Relaxed structures: LaRhSn3

Films of LaRhSn3 with (100) faces were cut to different thicknesses. Each has the bulk's composition, and bare surfaces. Indices refer to the conventional cell of the ordered crystal (I4mm). The in-plane lattice was held at the bulk's, and all atoms relaxed.

The (100) surface of LaRhSn3 (I4mm), 4.7 Å film, relaxed in r2SCAN:
10
Lattice="10.9609 0 0 0 4.7826 0 0 0 15.3718" pbc="T T F"
Sn 8.386 0 5.862
Sn 10.218 2.391 6.219
Sn 2.902 0 6.584
La 5.575 2.391 6.906
Rh 1.741 2.391 7.162
Rh 7.221 0 8.21
La 0.094 0 8.466
Sn 8.382 2.391 8.787
Sn 4.738 0 9.153
Sn 2.906 2.391 9.51

The (100) surface of LaRhSn3 (I4mm), 4.7 Å film, relaxed in PBEsol:
10
Lattice="10.8654 0 0 0 4.7442 0 0 0 15.3718" pbc="T T F"
Sn 8.313 0 5.827
Sn 10.139 2.372 6.18
Sn 2.9 0 6.656
La 5.513 2.372 6.964
Rh 1.706 2.372 7.212
Rh 7.139 0 8.16
La 0.08 0 8.408
Sn 8.333 2.372 8.716
Sn 4.706 0 9.191
Sn 2.88 2.372 9.544

The (100) surface of LaRhSn3 (I4mm), 7.1 Å film, relaxed in r2SCAN:
15
Lattice="10.9609 0 0 0 4.7826 0 0 0 17.7437" pbc="T T F"
Sn 10.18 2.391 6.328
Sn 2.842 0 6.354
Sn 8.277 0 6.368
Rh 1.785 2.391 6.645
La 5.579 2.391 6.782
La 0.048 0 8.872
Sn 4.805 0 8.872
Rh 7.372 0 8.872
Sn 2.944 2.391 8.872
Sn 8.489 2.391 8.872
La 5.579 2.391 10.962
Rh 1.785 2.391 11.099
Sn 2.842 0 11.39
Sn 8.277 0 11.376
Sn 10.18 2.391 11.415

The (100) surface of LaRhSn3 (I4mm), 7.1 Å film, relaxed in PBEsol:
15
Lattice="10.8654 0 0 0 4.7442 0 0 0 17.7437" pbc="T T F"
Sn 10.084 2.372 6.339
Sn 2.828 0 6.377
Sn 8.184 0 6.378
Rh 1.767 2.372 6.648
La 5.557 2.372 6.819
La 0.044 0 8.872
Sn 4.751 0 8.872
Rh 7.302 0 8.872
Sn 2.92 2.372 8.872
Sn 8.422 2.372 8.872
La 5.557 2.372 10.925
Rh 1.767 2.372 11.096
Sn 2.828 0 11.367
Sn 8.184 0 11.365
Sn 10.084 2.372 11.404

The (100) surface of LaRhSn3 (I4mm), 9.5 Å film, relaxed in r2SCAN:
20
Lattice="10.9609 0 0 0 4.7826 0 0 0 20.1155" pbc="T T F"
Sn 8.274 0 6.209
Sn 10.236 2.391 6.226
Sn 2.869 0 6.411
Rh 1.794 2.391 6.77
La 5.438 2.391 6.841
La 0.057 0 8.725
Rh 7.356 0 8.722
Sn 8.429 2.391 8.667
Sn 4.817 0 8.997
Sn 2.893 2.391 9.034
Sn 8.374 0 11.082
Sn 10.298 2.391 11.119
Sn 2.949 0 11.448
Rh 1.876 2.391 11.393
La 5.537 2.391 11.39
Rh 7.274 0 13.345
La 10.918 0 13.274
Sn 8.349 2.391 13.705
Sn 4.755 0 13.889
Sn 2.794 2.391 13.907

The (100) surface of LaRhSn3 (I4mm), 9.5 Å film, relaxed in PBEsol:
20
Lattice="10.8654 0 0 0 4.7442 0 0 0 20.1155" pbc="T T F"
Sn 8.189 0 6.214
Sn 10.146 2.372 6.24
Sn 2.862 0 6.456
Rh 1.779 2.372 6.792
La 5.404 2.372 6.894
La 0.06 0 8.732
Rh 7.282 0 8.71
Sn 8.361 2.372 8.666
Sn 4.762 0 9.024
Sn 2.862 2.372 9.057
Sn 8.294 0 11.059
Sn 10.195 2.372 11.091
Sn 2.929 0 11.45
Rh 1.849 2.372 11.406
La 5.493 2.372 11.384
La 10.837 0 13.221
Rh 7.212 0 13.323
Sn 8.295 2.372 13.659
Sn 4.713 0 13.875
Sn 2.757 2.372 13.901
